MgSc4CdAl2 (R-3m)

The starting structure is that of Sc2CdIn (Fm-3m), with In replaced by Al and half of the Cd replaced by Mg in one ordered arrangement.

Method
Structure relaxed by LDA in a DFT program. Relaxed separately: the machine-learned potential PET-OMat-S.

Computing times, on virtual CPUs of a shared Intel Xeon (Granite Rapids) server
Method | k-points | One run
LDA | 9×9×9 | 82 s on 1 CPU
PET-OMat-S | n/a | under 1 s on 1 CPU
One run is the wall time to compute the 8-atom cell from scratch, at fixed geometry with those k-points, plus any analysis of its bands, orbitals and charges, which differs between methods.

The density of states is a broadened average over interpolated bands, and can be 20% or more from the value at the Fermi level itself. The k-mesh alone can make changes of about 3% in the density of states, so its trend here is hardly resolved.

Structure
data_MgSc4CdAl2
_symmetry_space_group_name_H-M 'R-3m'
_symmetry_Int_Tables_number 166
_cell_length_a 4.79
_cell_length_b 4.79
_cell_length_c 23.506
_cell_angle_alpha 90
_cell_angle_beta 90
_cell_angle_gamma 120
loop_
_atom_site_label
_atom_site_fract_x
_atom_site_fract_y
_atom_site_fract_z
Mg1 0 0 0.5
Al1 0 0 0.2472
Sc1 0 0 0.3739
Sc2 0 0 0.1237
Cd1 0 0 0

Stability
At 0 K, LDA finds no imaginary vibration at the zone centre.

Properties
Property | Method and value
Formation energy (eV/atom) | LDA gives −0.364, PET-OMat-S gives −0.330
Volume per atom (Å³) | LDA gives 19.46, PET-OMat-S gives 20.87
Bulk modulus (GPa) | LDA gives 79, PET-OMat-S gives 67
Density of states at E_F (states/eV per atom) | LDA gives 0.72
Shear modulus (GPa) | LDA gives 46, PET-OMat-S gives 38
Highest phonon at Γ (cm⁻¹) | LDA gives 289, PET-OMat-S gives 274

It has no band gap in LDA, and the states at the Fermi level are mainly Sc d.